Relaxed structures: Ta2O5

Films of Ta2O5 with (010) faces were cut to different thicknesses. Each has the bulk's composition, and bare surfaces. The in-plane lattice was held at the bulk's, and all atoms relaxed.

The (010) surface of Ta2O5 (Pmmn), 6.5 Å film, relaxed in PBEsol (GPAW):
7
Lattice="3.8747 0 0 0 3.8481 0 0 0 17.8204" pbc="T T F"
O 3.858 0 6.647
O 1.92 1.924 6.69
Ta 3.856 1.924 7.032
O 3.856 1.924 8.91
Ta 3.856 1.924 10.789
O 1.92 1.924 11.13
O 3.858 0 11.174
